Relaxed structures: AgHg2BS4

In AgHg2BS4, a fraction x of the S atoms was replaced by Se. Every composition used one cell of 16 atoms with 8 of these sites, and the atoms and the lattice relaxed.

AgHg2BS4 (Pmn21), relaxed in BEEF-vdW (VASP):
{"group": "Pmn2_1", "cell": {"a": 7.94, "b": 6.743, "c": 6.563}, "sites": [["Ag", "2a", 0, 0.8533, 0.9972], ["B", "2a", 0, 0.1888, 0.5031], ["Hg", "4b", 0.2435, 0.7008, 0.5279], ["S", "2a", 0, 0.19, 0.799], ["S", "2a", 0, 0.9221, 0.3904], ["S", "4b", 0.2058, 0.3193, 0.4145]]}

Ag2Hg4B2Se3S5 (P1), relaxed in PBEsol (our DFT code):
16
Lattice="7.8596 0.0327 -0.025 0.0279 6.7089 0.016 -0.0207 0.0155 6.4823" pbc="T T T"
Ag 7.855 5.943 0.048
Hg 2.057 2.03 0.083
B 3.958 5.532 0.07
Hg 5.846 1.962 0.185
S 3.947 5.499 1.984
S 7.817 6.193 2.534
Se 1.711 2.116 2.669
S 6.189 2.15 2.667
Ag 4.046 0.934 3.262
B 7.775 1.249 3.272
Hg 1.895 4.703 3.302
Hg 5.948 4.658 3.358
S 7.834 1.352 5.185
S 3.938 0.583 5.754
Se 2.192 4.632 5.906
Se 5.664 4.572 5.942

Ag2Hg4B2Se3S5 (P1), relaxed in r2SCAN (our DFT code):
16
Lattice="7.9757 0.0324 -0.0296 0.0279 6.7551 0.0115 -0.0247 0.0111 6.5424" pbc="T T T"
Ag 7.974 5.943 0.023
Hg 2.083 2.026 0.09
B 4.016 5.562 0.066
Hg 5.944 1.943 0.192
S 4 5.52 1.985
S 7.929 6.244 2.56
Se 1.714 2.14 2.684
S 6.306 2.18 2.68
Ag 4.105 0.972 3.278
B 7.886 1.265 3.298
Hg 1.918 4.753 3.332
Hg 6.026 4.73 3.403
S 7.946 1.364 5.218
S 3.993 0.574 5.822
Se 2.246 4.647 5.946
Se 5.718 4.582 5.989

AgHg2BSe2S2 (Pmn21), relaxed in r2SCAN (our DFT code):
{"group": "Pmn2_1", "cell": {"a": 8.032, "b": 6.801, "c": 6.573}, "sites": [["Ag", "2a", 0, 0.8709, 0.0071], ["B", "2a", 0, 0.1777, 0.5115], ["Hg", "4b", 0.242, 0.7054, 0.517], ["S", "2a", 0, 0.1903, 0.803], ["S", "2a", 0, 0.9194, 0.3941], ["Se", "4b", 0.2167, 0.3186, 0.4124]]}

AgHg2BSe2S2 (Pmn21), relaxed in BEEF-vdW (VASP):
{"group": "Pmn2_1", "cell": {"a": 8.194, "b": 6.945, "c": 6.696}, "sites": [["Ag", "2a", 0, 0.8717, 0.0052], ["B", "2a", 0, 0.175, 0.513], ["Hg", "4b", 0.2412, 0.7026, 0.5169], ["S", "2a", 0, 0.1896, 0.7989], ["S", "2a", 0, 0.9231, 0.395], ["Se", "4b", 0.2146, 0.3154, 0.4142]]}

AgHg2BSe3S (Pmn21), relaxed in PBEsol (our DFT code):
{"group": "Pmn2_1", "cell": {"a": 7.953, "b": 6.931, "c": 6.557}, "sites": [["Ag", "2a", 0, 0.8721, 0.9878], ["B", "2a", 0, 0.189, 0.5194], ["Hg", "4b", 0.2446, 0.6947, 0.519], ["S", "2a", 0, 0.1887, 0.8094], ["Se", "2a", 0, 0.9172, 0.3861], ["Se", "4b", 0.2189, 0.3201, 0.4169]]}

AgHg2BSe3S (Pmn21), relaxed in r2SCAN (our DFT code):
{"group": "Pmn2_1", "cell": {"a": 8.065, "b": 6.98, "c": 6.615}, "sites": [["Ag", "2a", 0, 0.8684, 0.9852], ["B", "2a", 0, 0.1908, 0.5195], ["Hg", "4b", 0.244, 0.699, 0.5209], ["S", "2a", 0, 0.1916, 0.8075], ["Se", "2a", 0, 0.9189, 0.3876], ["Se", "4b", 0.216, 0.3226, 0.4164]]}

AgHg2BSe4 (Pmn21), relaxed in PBEsol (our DFT code):
{"group": "Pmn2_1", "cell": {"a": 8.039, "b": 6.954, "c": 6.695}, "sites": [["Ag", "2a", 0, 0.8563, 0.9946], ["B", "2a", 0, 0.1858, 0.5038], ["Hg", "4b", 0.2402, 0.6934, 0.5261], ["Se", "2a", 0, 0.1858, 0.8125], ["Se", "2a", 0, 0.9129, 0.3833], ["Se", "4b", 0.2166, 0.3209, 0.414]]}

AgHg2BSe4 (Pmn21), relaxed in r2SCAN (our DFT code):
{"group": "Pmn2_1", "cell": {"a": 8.161, "b": 6.987, "c": 6.756}, "sites": [["Ag", "2a", 0, 0.8526, 0.9916], ["B", "2a", 0, 0.1878, 0.5033], ["Hg", "4b", 0.2409, 0.7003, 0.5288], ["Se", "2a", 0, 0.1887, 0.8106], ["Se", "2a", 0, 0.9144, 0.3844], ["Se", "4b", 0.2135, 0.3238, 0.4135]]}

AgHg2BSe4 (Pmn21), relaxed in BEEF-vdW (VASP):
{"group": "Pmn2_1", "cell": {"a": 8.327, "b": 7.152, "c": 6.902}, "sites": [["Ag", "2a", 0, 0.8546, 0.9914], ["B", "2a", 0, 0.187, 0.5028], ["Hg", "4b", 0.2414, 0.7002, 0.5289], ["Se", "2a", 0, 0.1878, 0.8065], ["Se", "2a", 0, 0.9178, 0.3851], ["Se", "4b", 0.2112, 0.3213, 0.4154]]}
